Zn2ScGa3O8 (R-3m)

This crystal was built from ZnGa2O4 (Fd-3m) by replacing 25% of the Ga by Sc in an ordered pattern.

How was it computed?
The geometry is from PBE (420 eV cutoff) under symmetry constraints. Single-point runs followed with the hybrid HSEsol. Values from the machine-learned potential MACE-MPA-0+D3(BJ) follow a separate relaxation.

Computing times, on virtual CPUs of a shared Intel Xeon (Granite Rapids) server
Method | k-points | One run
PBE | 5×5×5 | 54 s on 1 CPU
r2SCAN+D3(BJ) | 5×5×5 | 24 s on 1 CPU
HSEsol | 3×3×3 | 3.8 min on 1 CPU
MACE-MPA-0+D3(BJ) | n/a | under 1 s on 1 CPU
One run is the wall time to compute the 14-atom cell from scratch, at fixed geometry with those k-points, plus any analysis of its bands, orbitals and charges, which differs between methods.

What does the calculation predict?
Property | PBE | HSEsol | MACE-MPA-0+D3(BJ)
Band gap (eV) | 2.42 | 4.04 | n/a
Formation energy (eV/atom) | −2.017 | n/a | −2.249
Volume per atom (Å³) | 11.13 | n/a | 11.00
Bulk modulus (GPa) | 160 | n/a | 173
Harmonic-mean electron mass (m_e) | 0.252 | n/a | n/a

In PBE the gap is indirect; the valence edge is mainly O p; the conduction edge is mainly O s, Ga s and Zn s.

What is known of its stability?
At 0 K, PBE finds no imaginary vibration at the zone centre. Its PBE energy of mixing from ZnGa2O4 and ZnSc2O4 in the Fd-3m structure is +24 meV/atom.

Where are the atoms?
The crystal is trigonal (R-3m). Its primitive cell in POSCAR format:
Zn2ScGa3O8
1.0
0 4.2547 4.2547
4.2547 0 4.2547
4.2883 4.2883 -0.0336
O Zn Sc Ga
8 2 1 3
Direct
0.3801 0.8427 0.3971
0.8638 0.8638 0.4086
0.8699 0.8699 0.8529
0.4073 0.8699 0.8529
0.3801 0.3801 0.3971
0.8427 0.3801 0.3971
0.8699 0.4073 0.8529
0.3862 0.3862 0.8414
0.0022 0.0022 0.9934
0.2478 0.2478 0.2566
0.625 0.625 0.125
0.625 0.125 0.625
0.125 0.625 0.625
0.625 0.625 0.625